Relaxed structures: AgCu2Sn2

Films of AgCu2Sn2 with (100) faces were cut to different thicknesses. Each has the bulk's composition, and bare surfaces. Indices refer to the conventional cell of the ordered crystal (C2/m). The in-plane lattice was held at the bulk's, and all atoms relaxed.

The (100) surface of AgCu2Sn2 (C2/m), 3.9 Å film, relaxed in PBEsol (VASP):
5
Lattice="6.8582 0 0 0 3.3333 0 0 0 15.7827" pbc="T T F"
Sn 6.33 1.667 6.401
Cu 4.225 0 7.384
Ag 2.072 1.667 7.891
Cu 6.777 0 8.399
Sn 4.672 1.667 9.382

The (100) surface of AgCu2Sn2 (C2/m), 7.7 Å film, relaxed in PBEsol (VASP):
10
Lattice="6.8582 0 0 0 3.3333 0 0 0 19.6497" pbc="T T F"
Sn 5.295 1.667 6.578
Ag 1.295 1.667 7.504
Cu 3.513 0 7.799
Cu 6.287 0 8.658
Sn 4.451 1.667 9.743
Sn 1.765 0 9.907
Cu 6.787 1.667 10.992
Cu 2.703 1.667 11.85
Ag 4.92 0 12.146
Sn 0.92 0 13.072

The (100) surface of AgCu2Sn2 (C2/m), 11.6 Å film, relaxed in PBEsol (VASP):
15
Lattice="6.8582 0 0 0 3.3333 0 0 0 23.5168" pbc="T T F"
Sn 6.174 1.667 6.478
Cu 4.135 0 7.213
Ag 1.915 1.667 7.767
Cu 6.617 0 8.662
Sn 4.426 1.667 9.244
Sn 1.704 0 10.38
Cu 6.449 1.667 10.931
Ag 4.144 0 11.758
Cu 1.838 1.667 12.586
Sn 6.583 0 13.137
Sn 3.862 1.667 14.273
Cu 1.67 0 14.854
Ag 6.373 1.667 15.749
Cu 4.152 0 16.304
Sn 2.114 1.667 17.038
